Relaxed structures: HfO2

In HfO2, one Hf atom in 8 was replaced by In or Pb. All runs used one cell of 24 atoms, in which the atoms and the lattice relaxed.

In substituting for Hf in HfO2 (Pca21), 1 in 8, spin-polarized, relaxed in r2SCAN:
24
Lattice="0.0109 5.069 5.1031 0.007 -5.0653 5.0994 5.2314 -5.0652 0.0076" pbc="T T T"
O 4.017 -4.867 1.272
O 1.383 -0.197 1.274
O 3.319 -2.207 1.819
Hf 5.068 -6.208 2.583
Hf 2.455 -3.904 2.563
O 3.772 -4.935 3.8
O 1.268 -0.233 3.815
O 4.503 -2.151 4.338
O 1.966 2.233 4.325
O 4.553 -7.25 4.406
O 1.944 -2.891 4.414
Hf 2.781 -6.228 5.11
Hf 0.168 -3.895 5.099
Hf 2.794 -1.15 5.1
In 0.176 1.213 5.15
O 3.996 -4.895 6.396
O 1.438 -0.22 6.427
O 0.714 -2.879 6.924
O 3.356 -2.201 6.92
O 0.735 2.219 7.051
Hf 5.077 -6.236 7.648
Hf 2.455 -3.901 7.645
O 3.85 -4.84 8.936
O 1.198 -0.181 8.945

In substituting for Hf in HfO2 (Pca21), 1 in 8, spin-polarized, relaxed in PBEsol:
24
Lattice="0.0095 5.0557 5.0875 0.008 -5.0513 5.0832 5.2176 -5.0527 0.007" pbc="T T T"
O 4.001 -4.846 1.27
O 1.372 -0.205 1.272
O 3.308 -2.196 1.812
Hf 5.05 -6.188 2.57
Hf 2.449 -3.895 2.553
O 3.768 -4.916 3.791
O 1.271 -0.239 3.805
O 4.494 -2.133 4.327
O 1.964 2.218 4.308
O 4.542 -7.224 4.392
O 1.943 -2.892 4.405
Hf 2.774 -6.214 5.087
Hf 0.171 -3.883 5.074
Hf 2.788 -1.147 5.08
In 0.176 1.215 5.133
O 3.98 -4.878 6.377
O 1.431 -0.226 6.413
O 0.708 -2.877 6.901
O 3.341 -2.188 6.899
O 0.729 2.207 7.043
Hf 5.062 -6.219 7.619
Hf 2.445 -3.895 7.615
O 3.847 -4.824 8.907
O 1.203 -0.188 8.919

In substituting for Hf in HfO2 (Pca21), 1 in 8, spin-polarized, relaxed in r2SCAN+rVV10:
24
Lattice="0.0082 5.0555 5.0883 0.0067 -5.0519 5.0847 5.2164 -5.0529 0.0061" pbc="T T T"
O 3.997 -4.847 1.264
O 1.369 -0.205 1.266
O 3.301 -2.193 1.821
Hf 2.448 -3.896 2.55
Hf 5.052 -6.191 2.569
O 3.773 -4.912 3.788
O 1.273 -0.241 3.799
O 4.496 -2.137 4.333
O 1.963 2.215 4.321
O 4.545 -7.222 4.401
O 1.945 -2.893 4.409
Hf 2.773 -6.21 5.09
Hf 0.169 -3.887 5.078
Hf 2.785 -1.145 5.081
In 0.172 1.207 5.131
O 3.974 -4.876 6.374
O 1.422 -0.224 6.402
O 0.704 -2.88 6.91
O 3.337 -2.186 6.907
O 0.721 2.202 7.042
Hf 5.059 -6.219 7.618
Hf 2.445 -3.894 7.618
O 3.847 -4.822 8.905
O 1.204 -0.189 8.914

Pb substituting for Hf in HfO2 (Pca21), 1 in 8, relaxed in r2SCAN:
24
Lattice="0.0058 5.0596 5.0986 0.0142 -5.048 5.0871 5.2874 -5.0582 0.0046" pbc="T T T"
O 4.067 -4.856 1.264
O 1.416 -0.2 1.273
O 3.36 -2.178 1.831
Hf 5.099 -6.217 2.562
Hf 2.49 -3.866 2.575
O 3.813 -4.92 3.79
O 1.249 -0.217 3.807
O 1.983 2.203 4.331
O 4.595 -7.228 4.391
O 1.973 -2.886 4.412
O 4.57 -2.118 4.36
Hf 2.817 -6.233 5.099
Hf 0.179 -3.866 5.081
Hf 2.819 -1.166 5.103
Pb 0.184 1.223 5.132
O 4.055 -4.883 6.367
O 1.454 -0.205 6.408
O 0.721 -2.877 6.925
O 3.383 -2.19 6.903
O 0.74 2.206 7.036
Hf 5.149 -6.234 7.634
Hf 2.483 -3.876 7.617
O 3.877 -4.858 8.896
O 1.215 -0.173 8.921

Pb substituting for Hf in HfO2 (Pca21), 1 in 8, relaxed in PBEsol:
24
Lattice="0.0018 5.0484 5.0836 0.0133 -5.0371 5.0724 5.2718 -5.0488 0.0022" pbc="T T T"
O 4.046 -4.838 1.261
O 1.399 -0.208 1.268
O 3.344 -2.167 1.827
Hf 5.079 -6.201 2.546
Hf 2.482 -3.86 2.563
O 3.81 -4.904 3.782
O 1.256 -0.227 3.793
O 4.558 -2.097 4.349
O 1.983 2.19 4.314
O 4.582 -7.206 4.38
O 1.971 -2.889 4.404
Hf 2.807 -6.219 5.078
Hf 0.179 -3.86 5.058
Hf 2.809 -1.16 5.081
Pb 0.18 1.22 5.113
O 4.029 -4.872 6.353
O 1.441 -0.212 6.394
O 0.71 -2.879 6.906
O 3.366 -2.18 6.882
O 0.729 2.194 7.03
Hf 5.13 -6.221 7.604
Hf 2.469 -3.873 7.586
O 3.872 -4.843 8.87
O 1.218 -0.18 8.896

Pb substituting for Hf in HfO2 (Pca21), 1 in 8, relaxed in r2SCAN+rVV10:
24
Lattice="0.0024 5.0462 5.0817 0.0125 -5.0354 5.0711 5.2689 -5.046 0.0024" pbc="T T T"
O 4.038 -4.833 1.255
O 1.394 -0.21 1.261
O 3.336 -2.161 1.835
Hf 5.081 -6.199 2.544
Hf 2.481 -3.86 2.557
O 3.817 -4.894 3.776
O 1.259 -0.229 3.787
O 1.982 2.18 4.33
O 4.584 -7.198 4.388
O 1.973 -2.892 4.409
O 4.563 -2.098 4.357
Hf 2.805 -6.214 5.074
Hf 0.178 -3.86 5.056
Hf 2.807 -1.16 5.078
Pb 0.177 1.216 5.108
O 4.024 -4.863 6.342
O 1.431 -0.212 6.377
O 0.705 -2.882 6.914
O 3.358 -2.174 6.891
O 0.722 2.185 7.027
Hf 5.125 -6.217 7.601
Hf 2.469 -3.87 7.587
O 3.876 -4.836 8.862
O 1.224 -0.185 8.885
